Computed properties of Al5Co2MnPtCu (Pm)

Al5Co2MnPtCu was modelled from Fe5Co2Pt2Ni (P2/m; itself made from CoFe by substitution) by replacing 50% of the Pt by Mn in an ordered pattern, then replacing Fe by Al, then replacing Ni by Cu.

The geometry is from PBEsol (VASP, 500 eV cutoff) under symmetry constraints. Single-point runs followed with TPSS (VASP). Values from the machine-learned potential PET-OMat-S follow a separate relaxation.

Computing times, on virtual CPUs of a shared server
Method | k-points | One run
PBEsol (VASP) | 5×10×5 | 5 min on 4 CPUs
TPSS (VASP) | 5×10×5 | 55 min on 4 CPUs
PET-OMat-S | n/a | under 1 s on 1 CPU
One run is the wall time to compute the 10-atom cell from scratch, at fixed geometry with those k-points, plus any analysis of its bands, orbitals and charges, which differs between methods.

The density of states is a broadened average over interpolated bands, and can be 20% or more from the value at the Fermi level itself. The formation energy's elemental references include antiferromagnetic fcc Mn. The spins were started parallel, and another order may lie lower.

The crystal is monoclinic (Pm). Its primitive cell in POSCAR format:
Al5Co2MnPtCu
1.0
6.6374 0 0.0987
0 2.8728 0
0.0964 0 6.483
Al Co Cu Mn Pt
5 2 1 1 1
Direct
0.6065 0 0.7926
0.375 0 0.1932
0.1886 0 0.5973
0.0144 0 0.9959
0.8174 0 0.4189
0.0928 0.5 0.2995
0.9026 0.5 0.708
0.4956 0.5 0.4938
0.3085 0.5 0.8891
0.6987 0.5 0.1117

At 0 K, PET-OMat-S finds no imaginary vibration in a supercell of 20 atoms.

Formation energy (eV/atom): PBEsol gives −0.532, PET-OMat-S gives −0.524
Spin moment per atom (μB): PBEsol gives 0.17, TPSS gives 0.20
Volume per atom (Å³): PBEsol gives 12.36, PET-OMat-S gives 12.83
Bulk modulus (GPa): PET-OMat-S gives 135
Density of states at E_F (states/eV per atom): PBEsol gives 0.53, TPSS gives 0.45

It has no band gap in PBEsol, and the states at the Fermi level are mainly Co d and Mn d.